Crystal record: Ge2GaSb3Te4Se4 (Cm)

This crystal was modelled from Ge2BiSb3Te8 (Cm; itself made from GeSb2Te4 by substitution) by replacing 50% of the Te by Se in an ordered pattern, then replacing Bi by Ga.

Method
The DFT code relaxed the cell in PBEsol, with the DFT code's soft PAW datasets, plane waves to 420 eV, Gaussian smearing of 0.1 eV. That geometry also served for r2SCAN. A copy was also relaxed with the machine-learned potential PET-OMAD-S.

Computing times, on virtual CPUs of a shared Intel Xeon (Granite Rapids) server
Method | k-points | One run
PBEsol | 6×6×3 | 4.4 min on 2 CPUs
r2SCAN | 6×6×3 | 4.3 min on 2 CPUs
PET-OMAD-S | n/a | under 1 s on 1 CPU
One run is the wall time to compute the 14-atom cell from scratch, at fixed geometry with those k-points, plus any analysis of its bands, orbitals and charges, which differs between methods.

A machine-learned potential finds that this structure, once disturbed, distorts and gains at least 24 meV per atom. The density of states is a broadened average over interpolated bands, and can be 20% or more from the value at the Fermi level itself.

Structure
The crystal is monoclinic (Cm). Its primitive cell in extended XYZ format, in Å:
14
Lattice="-6.2751 -2.8543 0.1243 -6.2751 2.8543 0.1243 5.0259 0 -10.8482" pbc="T T T"
Ge -12.495 0 0.191
Ge 2.465 0 -5.601
Sb 1.376 0 -9.456
Sb -5.21 0 -2.905
Sb -1.327 0 -4.112
Te -8.532 0 -7.678
Te -0.14 0 -6.698
Te -11.14 0 -2.27
Te -2.45 0 -1.174
Se -4.93 0 -8.974
Se -3.887 0 -5.239
Se -7.756 0 -3.711
Se -1.142 0 -10.621
Ga -2.522 0 -8.537

Properties
Property | Method and value
Formation energy (eV/atom) | PBEsol gives −0.095, PET-OMAD-S gives −0.106
Volume per atom (Å³) | PBEsol gives 27.50, PET-OMAD-S gives 27.33
Density of states within 0.4 eV of E_F (states/eV per atom) | PBEsol gives 0.31, r2SCAN gives 0.25

It has no band gap in PBEsol.

Stability
At 0 K, PET-OMAD-S finds it unstable, with imaginary vibration at the zone centre (down to 72i cm⁻¹).